Crystal record: HFeS2 (Cmcm)

This crystal was derived from HFeO2 (Cmcm) by replacing O by S.

Method
We optimised the atoms and lattice with plane-wave PBEsol in VASP, keeping the symmetry. We then ran r2SCAN (VASP) on the result.

Computing times, on virtual CPUs of a shared server
Method | k-points | One run
PBEsol (VASP) | 6×5×4 | 2 min on 6 CPUs
r2SCAN (VASP) | 6×5×4 | 10 min on 2 CPUs
One run is the wall time to compute the 16-atom cell from scratch, at fixed geometry with those k-points, plus any analysis of its bands, orbitals and charges, which differs between methods.

A machine-learned potential finds that this structure, once disturbed, distorts and gains at least 56 meV per atom. The density of states is a broadened average over interpolated bands, and can be 20% or more from the value at the Fermi level itself. The properties listed below are for a state without spin. A further run found that under PBEsol a magnetic state lies lower, so the missing moment comes from the set-up and isn't that functional's prediction. The formation energy's elemental references include the S8 molecule.

Structure
The crystal is orthorhombic (Cmcm). Its 16-atom cell in extended XYZ format, in Å:
16
Lattice="-3.3298 0.0001 -4.3528 -3.3284 0 4.3539 -1.6645 7.3233 0.0003" pbc="T T T"
H 0 0 0
H -3.329 0 -2.176
H -3.329 0 0.001
H -3.329 0 2.177
S -4.993 3.166 1.089
S -3.33 4.157 -1.088
S -4.993 6.119 1.089
S -3.329 1.205 -1.088
S -1.664 3.166 1.089
S -6.659 4.157 -1.087
S -4.994 6.119 -3.264
S -3.329 1.205 3.266
Fe -6.658 4.74 1.089
Fe -1.665 2.583 -1.088
Fe -3.329 4.74 1.089
Fe -4.994 2.583 -1.088

Properties
Method | Formation energy (eV/atom) | Volume per atom (Å³) | Density of states within 0.4 eV of E_F (states/eV per atom)
PBEsol | −0.299 | 13.27 | 0.66
r2SCAN | n/a | n/a | 0.60

It has no band gap in PBEsol, and the states at the Fermi level are mainly Fe d and S p.